Relaxed structures: CdGeP2

In CdGeP2, a fraction x of the Cd atoms was replaced by Be. Every composition used one cell of 8 atoms with 2 of these sites, and the atoms and the lattice relaxed.

CdGeP2 (I-42d), relaxed in TM (VASP):
{"group": "I-42d", "cell": {"a": 5.773, "c": 10.656}, "sites": [["Cd", "4a", 0, 0, 0], ["Ge", "4b", 0, 0, 0.5], ["P", "8d", 0.2151, 0.75, 0.625]]}

BeGeP2 (I-42d), relaxed in LDA (ABINIT):
{"group": "I-42d", "cell": {"a": 5.118, "c": 10.279}, "sites": [["Be", "4a", 0, 0, 0], ["Ge", "4b", 0, 0, 0.5], ["P", "8d", 0.2205, 0.75, 0.125]]}
